Tetragonal VW4GeSi9 from first principles

VW4GeSi9 was built from TaW4GeSi9 (I4mm; itself made from TaW4Si10 by substitution) by replacing Ta by V.

VASP relaxed the cell in PBE, with PBE PAW potentials (Si, V_sv, Ge_d, W_sv), a 500 eV cutoff, Gaussian smearing of 0.1 eV. A copy was also relaxed with the machine-learned potential MACE-MPA-0.

Computing times, on virtual CPUs of a shared server
Method | k-points | One run
PBE (VASP) | 10×10×10 | 3.3 min on 12 CPUs
MACE-MPA-0 | n/a | under 1 s on 1 CPU
One run is the wall time to compute the 15-atom cell from scratch, at fixed geometry with those k-points, plus any analysis of its bands, orbitals and charges, which differs between methods.

The density of states is a broadened average over interpolated bands, and can be 20% or more from the value at the Fermi level itself.

The crystal is tetragonal (I4mm). Its primitive cell in POSCAR format:
VW4GeSi9
1.0
-3.2242 0 0
0 -3.2242 0
-1.6121 1.6121 19.7586
Si Ge V W
9 1 1 4
Direct
0.532 0.468 0.936
0.1319 0.8681 0.7362
0.7321 0.2679 0.5358
0.9363 0.0637 0.1275
0.0651 0.9349 0.8698
0.6657 0.3343 0.6686
0.2655 0.7345 0.469
0.8697 0.1303 0.2606
0.4692 0.5308 0.0616
0.3335 0.6665 0.333
0.0005 0.9995 0.999
0.5994 0.4006 0.8012
0.1989 0.8011 0.6021
0.7984 0.2016 0.4032
0.4018 0.5982 0.1964

Property | PBE | MACE-MPA-0
Formation energy (eV/atom) | −0.308 | −0.334
Volume per atom (Å³) | 13.69 | 13.59
Bulk modulus (GPa) | n/a | 264
Density of states within 0.4 eV of E_F (states/eV per atom) | 0.22 | n/a

It has no band gap in PBE, and the states at the Fermi level are mainly W d and V d.

At 0 K, MACE-MPA-0 finds no imaginary vibration in a supercell of 60 atoms.